Relaxed structures: Pd6GeSi2

In Pd6GeSi2, every Pd atom was replaced by Ir or Pt. Each began in the structure of Pd6GeSi2, and the atoms and the lattice relaxed within its symmetry.

Ir6GeSi2 (P-6), unstable to distortion according to a learned potential, relaxed in PBE (VASP):
{"group": "P-6", "cell": {"a": 6.335, "c": 3.777}, "sites": [["Ge", "1e", "2/3", "1/3", 0], ["Ir", "3j", 0.2619, 0.0051, 0], ["Ir", "3k", 0.0434, 0.6289, 0.5], ["Si", "1b", 0, 0, 0.5], ["Si", "1c", "1/3", "2/3", 0]]}
